Relaxed structures: ScAlN2

One point defect at a time was put into strained ScAlN2: N vacancy (next to 2 Al and 4 Sc); Al vacancy; Sc vacancy. The perfect cell has 64 atoms. Its lattice was held, and the atoms relaxed.

ScAlN2 (Pmmm), under +1.6% of biaxial strain in the (100) plane ({110} on the underlying cubic axes), relaxed in PBEsol:
{"group": "Pmmm", "cell": {"a": 3.015, "b": 3.082, "c": 4.379}, "sites": [["Al", "1a", 0, 0, 0], ["N", "1c", 0, 0, 0.5], ["N", "1f", 0.5, 0.5, 0], ["Sc", "1h", 0.5, 0.5, 0.5]]}

A neutral N vacancy (next to 2 Al and 4 Sc) in ScAlN2 (Pmmm), under +1.6% of biaxial strain in the (100) plane ({110} on the underlying cubic axes), 64-atom cell, relaxed in PBEsol:
{"group": "Immm", "cell": {"a": 8.757, "b": 12.061, "c": 12.328}, "sites": [["Al", "4e", 0.2355, 0.5, 0.5], ["Al", "4f", 0.25, 0.5, 0], ["Al", "8k", 0.25, 0.25, 0.25], ["Al", "8m", 0.25, 0, 0.2503], ["Al", "8n", 0.2495, 0.2497, 0], ["N", "2b", 0, 0.5, 0.5], ["N", "2c", 0, 0, 0.5], ["N", "2d", 0, 0.5, 0], ["N", "4g", 0, 0.2476, 0], ["N", "4h", 0, 0.25, 0.5], ["N", "4i", 0, 0, 0.2485], ["N", "4j", 0, 0.5, 0.2497], ["N", "8l", 0, 0.2488, 0.2488], ["N", "16o", 0.2499, 0.1244, 0.1244], ["N", "16o", 0.2499, 0.3747, 0.1253], ["Sc", "8l", 0, 0.1248, 0.3757], ["Sc", "8l", 0, 0.1268, 0.1273], ["Sc", "8l", 0, 0.374, 0.374], ["Sc", "8l", 0, 0.3755, 0.1248]]}

A neutral Al vacancy in ScAlN2 (Pmmm), under +1.6% of biaxial strain in the (100) plane ({110} on the underlying cubic axes), 64-atom cell, relaxed in PBEsol:
{"group": "Immm", "cell": {"a": 8.757, "b": 12.061, "c": 12.328}, "sites": [["Al", "2b", 0, 0.5, 0.5], ["Al", "2c", 0, 0, 0.5], ["Al", "2d", 0, 0.5, 0], ["Al", "4g", 0, 0.2432, 0], ["Al", "4h", 0, 0.2481, 0.5], ["Al", "4i", 0, 0, 0.2433], ["Al", "4j", 0, 0.5, 0.2482], ["Al", "8l", 0, 0.2517, 0.252], ["N", "4e", 0.218, 0.5, 0.5], ["N", "4f", 0.2485, 0.5, 0], ["N", "8k", 0.25, 0.25, 0.25], ["N", "8l", 0, 0.1254, 0.3809], ["N", "8l", 0, 0.1373, 0.1398], ["N", "8l", 0, 0.3694, 0.3695], ["N", "8l", 0, 0.3795, 0.1255], ["N", "8m", 0.2464, 0, 0.2496], ["N", "8n", 0.2431, 0.2489, 0], ["Sc", "16o", 0.2448, 0.1234, 0.1237], ["Sc", "16o", 0.2496, 0.3748, 0.1251]]}

A neutral Sc vacancy in ScAlN2 (Pmmm), under +1.6% of biaxial strain in the (100) plane ({110} on the underlying cubic axes), 64-atom cell, spin-polarized, relaxed in PBEsol:
63
Lattice="0 -8.7573 0 -6.1641 -4.3787 6.0306 -6.1641 4.3787 -6.0306" pbc="T T T"
Al -6.214 4.205 -5.964
N -7.573 -4.362 -4.496
Sc -7.693 -2.189 -4.519
Sc -4.639 -2.188 -4.52
N -7.634 0.029 -4.522
Sc -4.649 2.165 -4.529
Al -9.023 -4.728 -3.221
Al -6.178 -4.609 -3.073
Al -9.109 0.092 -3.09
Al -6.164 0.083 -3.085
N -3.075 -6.536 -3.002
N -3.092 -2.198 -3.023
N -6.186 -1.974 -3.034
N -9.226 -1.903 -3.032
N -6.101 2.13 -2.963
Al -3.152 -4.365 -2.927
Sc -7.712 -6.596 -1.55
N -7.855 -4.41 -1.608
N -4.806 -4.365 -1.638
Sc -4.6 -6.573 -1.471
Sc -1.565 -6.532 -1.475
Sc -7.729 -2.211 -1.543
Sc -4.676 -2.173 -1.538
Sc -1.552 -2.179 -1.451
N -4.678 0.009 -1.477
N -1.572 -0.013 -1.53
N -1.72 -4.343 -1.407
N -7.757 0.024 -1.436
Al -9.3 -4.404 -0.071
N -3.153 -2.097 -0.056
Al -6.254 -0.017 -0.077
N -3.062 -6.797 0.02
N -9.263 -6.561 0.01
N -6.148 -6.518 0.012
N -0.032 -6.466 0.029
Al -6.061 -4.388 0.014
Al -0.035 -4.291 0.023
N -12.277 -2.196 -0.046
N -9.242 -2.174 -0.017
N -6.189 -2.194 -0.017
Al -3.085 -0.059 -0.018
Al -9.338 -0.005 -0.048
Al -2.882 -4.038 0.183
N -4.496 -4.344 1.356
N -10.754 -8.775 1.504
N -7.543 -8.752 1.533
Sc -7.689 -6.576 1.509
Sc -4.564 -6.542 1.508
N -10.7 -4.362 1.521
N -7.651 -4.375 1.529
Sc -7.704 -2.177 1.509
Sc -4.6 -2.196 1.507
N -4.475 -8.778 1.64
Al -6.03 -8.739 2.962
N -6.143 -6.543 3.006
Al -9.234 -4.386 2.986
N -6.181 -2.222 3.031
Al -6.239 -4.367 3.119
N -3.141 -2.283 3.068
Sc -4.676 -10.952 4.548
Sc -4.605 -6.568 4.486
N -4.773 -8.754 4.602
N -4.76 -4.371 4.617
